Crystal record: Fe2Ge8As3P5 (P1)

This crystal was derived from FeSi4P4 (P1) by replacing 37.5% of the P by As in an ordered pattern, then rearranging the P and As atoms into a pattern of space group P1, then replacing Si by Ge.

Structure relaxed by r2SCAN in the program VASP. Also run on that structure: the hybrid HSE06 (VASP). Relaxed separately: PBEsol (GPAW).

Computing times, on virtual CPUs of a shared Intel Xeon server
Method | k-points | One run
r2SCAN (VASP) | 3×4×3 | not given
PBEsol (GPAW) | 3×4×3 | 2.7 min on 4 CPUs
r2SCAN+rVV10 (VASP) | 3×4×3 | not given
HSE06 (VASP) | 2×2×2 | not given
One run is the wall time to compute the 18-atom cell from scratch, at fixed geometry with those k-points, plus any analysis of its bands, orbitals and charges, which differs between methods.

The properties listed below are for a state with no moment on Fe. The formation energy's elemental references include orthorhombic P. Optical values are for the mean permittivity over polarisations, from direct transitions, broadened by 0.1 eV or more, and lack excitons, local fields and phonons. They have a k-mesh of their own (4×6×4), which can leave them a few per cent off. For HSE06 they come from the transitions of r2SCAN, all moved by the difference between the direct gaps, which can jump by a few tenths of an eV where that gap changes its k-point or its bands. The onset of absorption is not the band gap. In tests on known crystals, it was typically 23% too low in PBEsol and 8% too low in r2SCAN, but 9% too high with the hybrid HSE06.

The crystal is triclinic (P1). Its primitive cell in fractional coordinates:
a, b, c = 6.288, 6.505, 8.895 Å; α, β, γ = 111.4°, 97.7°, 100.11°
Ge 0.8542 0.5807 0.502
Ge 0.3403 0.5552 0.9897
Ge 0.6922 0.1156 0.0798
Ge 0.1901 0.1126 0.5868
Ge 0.9358 0.7852 0.1625
Ge 0.4549 0.7741 0.6558
Ge 0.7291 0.3066 0.7452
Ge 0.2114 0.2952 0.2416
P 0.7876 0.6952 0.7654
P 0.0648 0.2203 0.8433
P 0.8267 0.8881 0.4273
P 0.6644 0.435 0.0137
P 0.1667 0.4325 0.5156
As 0.2811 0.6939 0.2654
As 0.571 0.2291 0.3452
As 0.3211 0.8777 0.9171
Fe 0.0004 0.9963 0.9915
Fe 0.5176 0.999 0.5015

At 0 K, the machine-learned potential PET-OMat-S finds no imaginary vibration in a supercell of 72 atoms.

Method | Band gap (eV) | Formation energy (eV/atom) | Volume per atom (Å³) | Onset of strong absorption (10 per μm), in eV
r2SCAN | 0.93 | −0.088 | 18.09 | 1.77
HSE06 | 1.64 | n/a | n/a | 2.71
PBEsol | 0.51 | −0.168 | 17.86 | 1.39

In r2SCAN the gap is indirect; the valence edge is mainly Fe d; the conduction edge is mainly Fe d.